Relaxed structures: ZrFe6Si6

In ZrFe6Si6, every Zr atom was replaced by Ti or Ta. Each began in the structure of ZrFe6Si6, and the atoms and the lattice relaxed within its symmetry.

TiFe6Si6 (Cmmm), spin-polarized, relaxed in PBE (GPAW) (doubtful):
{"group": "Cmmm", "cell": {"a": 4.857, "b": 8.415, "c": 7.738}, "sites": [["Fe", "4l", 0, 0.5, 0.2496], ["Fe", "8m", 0.25, 0.25, 0.2496], ["Si", "4i", 0, 0.3334, 0], ["Si", "4j", 0, 0.3334, 0.5], ["Si", "4k", 0, 0, 0.3419], ["Ti", "2a", 0, 0, 0]]}

TaFe6Si6 (Cmmm), spin-polarized, relaxed in PBE (GPAW) (doubtful):
{"group": "Cmmm", "cell": {"a": 4.861, "b": 8.426, "c": 7.738}, "sites": [["Fe", "4l", 0, 0.5, 0.2501], ["Fe", "8m", 0.25, 0.25, 0.2501], ["Si", "4i", 0, 0.3334, 0], ["Si", "4j", 0, 0.3334, 0.5], ["Si", "4k", 0, 0, 0.3418], ["Ta", "2a", 0, 0, 0]]}
